Relaxed structures: Cd2Zn8S8TeSe

A uniaxial stress strained Cd2Zn8S8TeSe along [100]. Positive strain is tensile. Indices refer to the conventional cell of the ordered crystal (Pm). On the hexagonal axes of the simpler crystal in which Se and Te aren't told apart, [100] is of the type <10-10>. The atoms and the rest of the lattice relaxed, so that the only stress is the imposed one.

Cd2Zn8S8TeSe (Pm), -1.5% uniaxial strain along [100], relaxed in PBEsol (VASP):
{"group": "Pm", "cell": {"a": 6.673, "b": 3.949, "c": 16.326, "beta": 97.94}, "sites": [["Cd", "1a", 0.1361, 0, 0.404], ["Cd", "1b", 0.6396, 0.5, 0.4009], ["S", "1a", 0.0823, 0, 0.249], ["S", "1a", 0.221, 0, 0.6549], ["S", "1a", 0.4975, 0, 0.4647], ["S", "1a", 0.9403, 0, 0.8394], ["S", "1b", 0.4466, 0.5, 0.8434], ["S", "1b", 0.5873, 0.5, 0.2453], ["S", "1b", 0.7178, 0.5, 0.6523], ["S", "1b", 0.9967, 0.5, 0.4677], ["Se", "1a", 0.6731, 0, 0.0457], ["Te", "1b", 0.1727, 0.5, 0.0468], ["Zn", "1a", 0.2668, 0, 0.799], ["Zn", "1a", 0.5399, 0, 0.608], ["Zn", "1a", 0.7336, 0, 0.1983], ["Zn", "1a", 0.9739, 0, 0.9812], ["Zn", "1b", 0.0415, 0.5, 0.6107], ["Zn", "1b", 0.2342, 0.5, 0.2069], ["Zn", "1b", 0.5032, 0.5, 0.9863], ["Zn", "1b", 0.7626, 0.5, 0.7954]]}

Cd2Zn8S8TeSe (Pm), -0.75% uniaxial strain along [100], relaxed in PBEsol (VASP):
{"group": "Pm", "cell": {"a": 6.724, "b": 3.936, "c": 16.305, "beta": 97.96}, "sites": [["Cd", "1a", 0.135, 0, 0.4042], ["Cd", "1b", 0.6383, 0.5, 0.4011], ["S", "1a", 0.0814, 0, 0.2489], ["S", "1a", 0.2209, 0, 0.6548], ["S", "1a", 0.494, 0, 0.4646], ["S", "1a", 0.9418, 0, 0.8394], ["S", "1b", 0.4481, 0.5, 0.8432], ["S", "1b", 0.5863, 0.5, 0.2452], ["S", "1b", 0.7178, 0.5, 0.6522], ["S", "1b", 0.9933, 0.5, 0.4675], ["Se", "1a", 0.676, 0, 0.0457], ["Te", "1b", 0.1758, 0.5, 0.0466], ["Zn", "1a", 0.267, 0, 0.799], ["Zn", "1a", 0.5389, 0, 0.6081], ["Zn", "1a", 0.7342, 0, 0.1985], ["Zn", "1a", 0.9753, 0, 0.9814], ["Zn", "1b", 0.0404, 0.5, 0.6108], ["Zn", "1b", 0.2347, 0.5, 0.207], ["Zn", "1b", 0.5046, 0.5, 0.9864], ["Zn", "1b", 0.763, 0.5, 0.7955]]}

Cd2Zn8S8TeSe (Pm), +0.75% uniaxial strain along [100], relaxed in PBEsol (VASP):
{"group": "Pm", "cell": {"a": 6.826, "b": 3.911, "c": 16.263, "beta": 98.02}, "sites": [["Cd", "1a", 0.1329, 0, 0.4044], ["Cd", "1b", 0.6357, 0.5, 0.4017], ["S", "1a", 0.0798, 0, 0.2485], ["S", "1a", 0.219, 0, 0.6546], ["S", "1a", 0.4873, 0, 0.4645], ["S", "1a", 0.9444, 0, 0.8393], ["S", "1b", 0.4509, 0.5, 0.8428], ["S", "1b", 0.5843, 0.5, 0.2452], ["S", "1b", 0.7163, 0.5, 0.6518], ["S", "1b", 0.9867, 0.5, 0.467], ["Se", "1a", 0.6834, 0, 0.0456], ["Te", "1b", 0.1836, 0.5, 0.046], ["Zn", "1a", 0.2675, 0, 0.7994], ["Zn", "1a", 0.5348, 0, 0.6086], ["Zn", "1a", 0.7349, 0, 0.1991], ["Zn", "1a", 0.9799, 0, 0.9819], ["Zn", "1b", 0.0366, 0.5, 0.6107], ["Zn", "1b", 0.2351, 0.5, 0.2068], ["Zn", "1b", 0.5098, 0.5, 0.9865], ["Zn", "1b", 0.7637, 0.5, 0.7956]]}

Cd2Zn8S8TeSe (Pm), +1.5% uniaxial strain along [100], relaxed in PBEsol (VASP):
{"group": "Pm", "cell": {"a": 6.876, "b": 3.9, "c": 16.239, "beta": 98.05}, "sites": [["Cd", "1a", 0.1319, 0, 0.4046], ["Cd", "1b", 0.6346, 0.5, 0.402], ["S", "1a", 0.079, 0, 0.2484], ["S", "1a", 0.2186, 0, 0.6544], ["S", "1a", 0.4843, 0, 0.4643], ["S", "1a", 0.9459, 0, 0.8392], ["S", "1b", 0.4523, 0.5, 0.8427], ["S", "1b", 0.5835, 0.5, 0.2452], ["S", "1b", 0.7159, 0.5, 0.6517], ["S", "1b", 0.9838, 0.5, 0.4668], ["Se", "1a", 0.6861, 0, 0.0455], ["Te", "1b", 0.1864, 0.5, 0.0459], ["Zn", "1a", 0.2681, 0, 0.7994], ["Zn", "1a", 0.5335, 0, 0.6086], ["Zn", "1a", 0.7351, 0, 0.1993], ["Zn", "1a", 0.9815, 0, 0.9821], ["Zn", "1b", 0.0352, 0.5, 0.6108], ["Zn", "1b", 0.2354, 0.5, 0.2069], ["Zn", "1b", 0.5112, 0.5, 0.9866], ["Zn", "1b", 0.7643, 0.5, 0.7958]]}

Cd2Zn8S8TeSe (Pm), +1.5% uniaxial strain along [100], other dimensions held, relaxed in PBEsol (VASP):
{"group": "Pm", "cell": {"a": 6.876, "b": 3.923, "c": 16.289, "beta": 98.11}, "sites": [["Cd", "1a", 0.1327, 0, 0.4047], ["Cd", "1b", 0.6356, 0.5, 0.4021], ["S", "1a", 0.0797, 0, 0.2485], ["S", "1a", 0.2187, 0, 0.6543], ["S", "1a", 0.4863, 0, 0.4641], ["S", "1a", 0.9452, 0, 0.8393], ["S", "1b", 0.4515, 0.5, 0.8427], ["S", "1b", 0.5841, 0.5, 0.2452], ["S", "1b", 0.716, 0.5, 0.6518], ["S", "1b", 0.9858, 0.5, 0.4668], ["Se", "1a", 0.6842, 0, 0.0453], ["Te", "1b", 0.1844, 0.5, 0.0459], ["Zn", "1a", 0.2679, 0, 0.7992], ["Zn", "1a", 0.5343, 0, 0.6084], ["Zn", "1a", 0.735, 0, 0.1992], ["Zn", "1a", 0.9804, 0, 0.9822], ["Zn", "1b", 0.0357, 0.5, 0.6107], ["Zn", "1b", 0.2353, 0.5, 0.2069], ["Zn", "1b", 0.5098, 0.5, 0.9867], ["Zn", "1b", 0.7641, 0.5, 0.7958]]}
